Relaxed structures: Li3Zr2Ir3B

In Li3Zr2Ir3B, one B atom in 4 was replaced by C or S. All runs used one cell of 36 atoms, in which the atoms and the lattice relaxed.

C substituting for B in Li3Zr2Ir3B (R3m), 1 in 4, relaxed in PBEsol (Quantum ESPRESSO):
{"group": "R3m", "cell": {"a": 11.368, "c": 13.192}, "sites": [["B", "9b", 0.1675, 0.3351, 0.3532], ["C", "3a", 0, 0, 0.0284], ["Ir", "9b", 0.0824, 0.1648, 0.9264], ["Ir", "9b", 0.1629, 0.0814, 0.5878], ["Ir", "18c", 0.0853, 0.4156, 0.9227], ["Li", "9b", 0.0693, 0.1385, 0.41], ["Li", "9b", 0.1935, 0.0968, 0.0746], ["Li", "18c", 0.0294, 0.2647, 0.7477], ["Zr", "3a", 0, 0, 0.2056], ["Zr", "3a", 0, 0, 0.7584], ["Zr", "9b", 0.1668, 0.3337, 0.5506], ["Zr", "9b", 0.1673, 0.3347, 0.0925]]}

S substituting for B in Li3Zr2Ir3B (R3m), 1 in 4, relaxed in PBEsol (Quantum ESPRESSO):
{"group": "R3m", "cell": {"a": 11.393, "c": 13.386}, "sites": [["B", "9b", 0.1667, 0.3334, 0.3498], ["Ir", "9b", 0.085, 0.1701, 0.9164], ["Ir", "9b", 0.1635, 0.0817, 0.5856], ["Ir", "18c", 0.0837, 0.4142, 0.9218], ["Li", "9b", 0.0704, 0.1408, 0.4114], ["Li", "9b", 0.2105, 0.1052, 0.0853], ["Li", "18c", 0.0234, 0.2595, 0.7462], ["S", "3a", 0, 0, 0.0377], ["Zr", "3a", 0, 0, 0.2201], ["Zr", "3a", 0, 0, 0.7557], ["Zr", "9b", 0.0015, 0.5007, 0.2188], ["Zr", "9b", 0.1669, 0.3337, 0.0924]]}
